Computed properties of HgZnSnSe2S2 (C2)

This crystal was modelled from HgZnSnS4 (I-4; itself made from HgAl2S4 by substitution) by replacing 50% of the S by Se in an ordered pattern.

Method
The geometry is from PBEsol (GPAW, 550 eV cutoff) under symmetry constraints. Single-point runs followed with the hybrid HSE06 (VASP). Values from the machine-learned potential PET-OMAD-S follow a separate relaxation.

Computing times, on virtual CPUs of a shared server
Method | k-points | One run
PBEsol (GPAW) | 6×6×6 | 3.3 min on 6 CPUs
GLLB-SC (GPAW) | 6×6×6 | 2.4 min on 4 CPUs
HSE06 (VASP) | 3×3×3 | not given
PET-OMAD-S | n/a | under 1 s on 1 CPU
One run is the wall time to compute the 7-atom cell from scratch, at fixed geometry with those k-points, plus any analysis of its bands, orbitals and charges, which differs between methods.

Spin-orbit coupling is left out of the properties listed below, though the crystal holds Hg. The formation energy's elemental references include the S8 molecule.

Structure
The crystal is monoclinic (C2). Its primitive cell in POSCAR format:
HgZnSnSe2S2
1.0
-0.0207 5.4334 -4.0863
0.0207 5.4334 4.0863
3.9805 -5.4334 0.0204
Se S Zn Sn Hg
2 2 1 1 1
Direct
0.1043 0.5711 0.9468
0.6243 0.1575 0.0532
0.4053 0.3947 0.5329
0.8617 0.8724 0.4671
0.5055 0.5055 0
0.2475 0.7475 0.5
0.0014 0.0014 0

Properties
Property | Method and value
Band gap (eV) | PBEsol gives 0.85, HSE06 gives 1.86
Formation energy (eV/atom) | PBEsol gives −0.414, PET-OMAD-S gives −0.403
Volume per atom (Å³) | PBEsol gives 25.25, PET-OMAD-S gives 25.23
Bulk modulus (GPa) | PET-OMAD-S gives 31
Harmonic-mean electron mass (m_e) | PBEsol gives 0.126
Harmonic-mean hole mass (m_e) | PBEsol gives 0.25

In PBEsol the gap is direct; the valence edge is mainly Se p and S p.

Stability
At 0 K, PET-OMAD-S finds no imaginary vibration in a supercell of 56 atoms.